Relaxed structures: SrPtAs

The crystal structure of SrPtAs was changed from P63/mmc to I41md or P-6m2. The composition was held, and the atoms and the lattice relaxed within each structure's symmetry.

SrPtAs (P63/mmc), relaxed in AM05 (VASP):
{"group": "P6_3/mmc", "cell": {"a": 4.236, "c": 8.994}, "sites": [["As", "2d", "1/3", "2/3", 0.75], ["Pt", "2c", "1/3", "2/3", 0.25], ["Sr", "2a", 0, 0, 0]]}

SrPtAs (P63/mmc), relaxed in SCAN (VASP):
{"group": "P6_3/mmc", "cell": {"a": 4.203, "c": 9.149}, "sites": [["As", "2d", "1/3", "2/3", 0.75], ["Pt", "2c", "1/3", "2/3", 0.25], ["Sr", "2a", 0, 0, 0]]}

SrPtAs (I41md), relaxed in AM05 (VASP):
{"group": "I4_1md", "cell": {"a": 4.291, "c": 14.824}, "sites": [["As", "4a", 0, 0, 0.418], ["Pt", "4a", 0, 0, 0.5844], ["Sr", "4a", 0, 0, 0.9996]]}

SrPtAs (I41md), relaxed in SCAN (VASP):
{"group": "I4_1md", "cell": {"a": 4.306, "c": 14.695}, "sites": [["As", "4a", 0, 0, 0.4176], ["Pt", "4a", 0, 0, 0.5849], ["Sr", "4a", 0, 0, 0.9995]]}

SrPtAs (P-6m2), relaxed in AM05 (VASP):
{"group": "P-6m2", "cell": {"a": 4.244, "c": 4.467}, "sites": [["As", "1f", "2/3", "1/3", 0.5], ["Pt", "1d", "1/3", "2/3", 0.5], ["Sr", "1a", 0, 0, 0]]}

SrPtAs (P-6m2), relaxed in SCAN (VASP):
{"group": "P-6m2", "cell": {"a": 4.207, "c": 4.558}, "sites": [["As", "1f", "2/3", "1/3", 0.5], ["Pt", "1d", "1/3", "2/3", 0.5], ["Sr", "1a", 0, 0, 0]]}
